Tetragonal PtNiSi from first principles

The starting structure is that of Pt2Si (I4/mmm), with half of the Pt replaced by Ni in one ordered arrangement.

VASP relaxed the cell in PBE, with PBE PAW potentials (Si, Ni, Pt), a 450 eV cutoff, Gaussian smearing of 0.1 eV. A copy was also relaxed with the machine-learned potential PET-OMat-S.

Computing times, on virtual CPUs of a shared server
Method | k-points | One run
PBE (VASP) | 11×11×11 | 36 s on 1 CPU
PET-OMat-S | n/a | under 1 s on 1 CPU
One run is the wall time to compute the 3-atom cell from scratch, at fixed geometry with those k-points, plus any analysis of its bands, orbitals and charges, which differs between methods.

The density of states is a broadened average over interpolated bands, and can be 20% or more from the value at the Fermi level itself. PBE: This metal's shear constants change too much with the k-mesh or smearing to give. The properties listed below are for a state with no moment on Ni. The Fermi velocity is from interpolated bands, which at times puts it 10 to 20% too low.

Property | PBE | PET-OMat-S
Formation energy (eV/atom) | −0.602 | −0.601
Volume per atom (Å³) | 14.21 | 14.14
Bulk modulus (GPa) | 188 | 183
Density of states at E_F (states/eV per atom) | 0.52 | n/a
Highest phonon at Γ (cm⁻¹) | 355 | 356
Mean Fermi velocity (10⁵ m/s) | 5.6 | n/a

It has no band gap in PBE.

A sample of this composition has been made, with a cell that fits P-62m (Ackerbauer, 2009).

At 0 K, PBE finds no imaginary vibration at the zone centre.

Tetragonal, I-4m2 (No. 119), with a = 3.939 Å, c = 5.493 Å
Si 2a (0, 0, 0)
Ni 2c (0, 1/2, 1/4)
Pt 2d (1/2, 0, 1/4)